Relaxed structures: NiB

Films of NiB with (100) faces were cut to different thicknesses. Each has the bulk's composition, and bare surfaces. The in-plane lattice was held at the bulk's, and all atoms relaxed.

The (100) surface of NiB (Cmcm), 4.3 Å film, relaxed in PBEsol (Quantum ESPRESSO):
12
Lattice="2.9674 0 0 0 7.3065 0 0 0 15.891" pbc="T T F"
B 0.742 0.447 6.516
B 2.226 6.859 6.516
Ni 0.742 2.541 6.647
Ni 2.226 4.765 6.647
Ni 2.226 1.039 7.945
B 2.226 3.093 7.945
B 0.742 4.213 7.945
Ni 0.742 6.268 7.945
Ni 0.742 2.541 9.244
Ni 2.226 4.765 9.244
B 0.742 0.447 9.375
B 2.226 6.859 9.375

The (100) surface of NiB (Cmcm), 5.8 Å film, relaxed in PBEsol (Quantum ESPRESSO):
16
Lattice="2.9674 0 0 0 7.3065 0 0 0 17.3364" pbc="T T F"
B 0.742 0.271 6.416
B 2.226 7.035 6.416
Ni 0.742 2.43 6.647
Ni 2.226 4.876 6.647
B 2.226 3.11 7.795
B 0.742 4.197 7.795
Ni 2.226 1 8.054
Ni 0.742 6.307 8.054
Ni 0.742 2.653 9.282
Ni 2.226 4.653 9.282
B 0.742 0.544 9.541
B 2.226 6.763 9.541
Ni 2.226 1.223 10.69
Ni 0.742 6.084 10.69
B 2.226 3.382 10.92
B 0.742 3.925 10.92

The (100) surface of NiB (Cmcm), 7.2 Å film, relaxed in PBEsol (Quantum ESPRESSO):
20
Lattice="2.9674 0 0 0 7.3065 0 0 0 18.7819" pbc="T T F"
B 0.742 0.281 6.388
B 2.226 7.025 6.388
Ni 0.742 2.461 6.674
Ni 2.226 4.845 6.674
B 2.226 3.125 7.841
B 0.742 4.182 7.841
Ni 2.226 1.029 8.028
Ni 0.742 6.278 8.028
B 0.742 0.554 9.391
Ni 0.742 2.638 9.391
Ni 2.226 4.668 9.391
B 2.226 6.753 9.391
Ni 2.226 1.029 10.754
Ni 0.742 6.278 10.754
B 2.226 3.125 10.941
B 0.742 4.182 10.941
Ni 0.742 2.461 12.108
Ni 2.226 4.845 12.108
B 0.742 0.281 12.394
B 2.226 7.025 12.394

The (100) surface of NiB (Cmcm), 8.7 Å film, relaxed in PBEsol (Quantum ESPRESSO):
24
Lattice="2.9674 0 0 0 7.3065 0 0 0 20.2274" pbc="T T F"
B 0.742 0.286 6.416
B 2.226 7.02 6.416
Ni 0.742 2.442 6.672
Ni 2.226 4.865 6.672
B 2.226 3.128 7.817
B 0.742 4.179 7.817
Ni 2.226 1.026 8.049
Ni 0.742 6.281 8.049
B 0.742 0.528 9.434
Ni 0.742 2.607 9.379
Ni 2.226 4.699 9.379
B 2.226 6.778 9.434
Ni 2.226 1.046 10.849
B 2.226 3.125 10.793
B 0.742 4.181 10.793
Ni 0.742 6.261 10.849
Ni 0.742 2.628 12.178
Ni 2.226 4.679 12.178
B 0.742 0.526 12.411
B 2.226 6.781 12.411
Ni 2.226 1.211 13.556
Ni 0.742 6.095 13.556
B 2.226 3.367 13.811
B 0.742 3.94 13.811
